Magnetic moments of Rb5GdMo4O16 (P2/m)

The starting structure is Materials Project mp-1219815.

Method
VASP relaxed the atoms and the lattice in PBE+U, with PBE PAW potentials (O, Rb_sv, Mo_pv, Gd), a 520 eV cutoff, Gaussian smearing of 0.05 eV, U = 4.38 eV on Mo d, U = 6 eV on Gd f and 3×4×3 k-points along the computed cell's own vectors. The spins are collinear and spin–orbit coupling is left out, so no moment has an orbital part. An atom's moment is the part within a sphere round it, so the atoms' moments needn't add up to the cell's.

Computing times, on virtual CPUs of a shared Intel Xeon server
Method | k-points | Work | Runs | Total CPU time
PBE+U (VASP) | 3×4×3 | 1 cell of 26 atoms, relaxed | 2 | 97 min
A total includes any relaxation, mostly from another method's geometry, and further runs for band edges, spin states, other properties or references, whose cells and meshes can differ.

The PBE+U formation energy is against the pure elements, each relaxed by the same method but with no U on Mo. It includes the fitted corrections of Wang et al. (2021) that the Materials Project uses: −0.687 eV for each O and −3.202 eV for each Mo. In a test on known compounds, such values lay typically 0.05 eV per atom from measured enthalpies, and over 0.18 in one case of ten. It doesn't show whether the crystal is stable against other compounds.

Results
Net spin moment of the 26-atom cell: PBE+U gives 7.00 μB
Formation energy: PBE+U gives −2.413 eV/atom
Volume: PBE+U gives 18.90 Å³ per atom

In PBE+U the state given has parallel spins, and a gap at the computed k-points. Its spins started with sizes of 1 μB on Mo and 7 μB on Gd. The crystal was relaxed from a start with parallel spins. No other order was tried, so the true one is left open. The relaxation kept the symmetry of the atoms and their starting spins. Any distortions of under 0.02 Å were then averaged out.

Structure
The crystal is monoclinic (P2/m). Its 26-atom cell in POSCAR format:
Rb5GdMo4O16
1.0
8.1716 0 0.0395
0 6.2317 0
-2.8935 0 9.6338
O Rb Mo Gd
16 5 4 1
Direct
0.1034 0.5 0.1542
0.7203 0 0.7398
0.8966 0.5 0.8458
0.2797 0 0.2602
0.7109 0.7584 0.4989
0.2967 0.2734 0.0004
0.7109 0.2416 0.4989
0.2967 0.7266 0.0004
0.0197 0 0.6572
0.4724 0.5 0.2632
0.2891 0.2416 0.5011
0.7033 0.7266 0.9996
0.2891 0.7584 0.5011
0.7033 0.2734 0.9996
0.9803 0 0.3428
0.5276 0.5 0.7368
0.8558 0.5 0.2897
0.415 0 0.8106
0.1442 0.5 0.7103
0.585 0 0.1894
0 0 0
0.7956 0 0.5961
0.2915 0.5 0.1043
0.2044 0 0.4039
0.7085 0.5 0.8957
0.5 0.5 0.5

Spin moments in μB, in the same order of atoms:
PBE+U: 0.00 0.00 0.00 0.00 −0.01 0.00 −0.01 0.00 0.00 −0.01 −0.01 0.00 −0.01 0.00 0.00 −0.01 0.00 0.00 0.00 0.00 0.00 0.00 0.00 0.00 0.00 6.84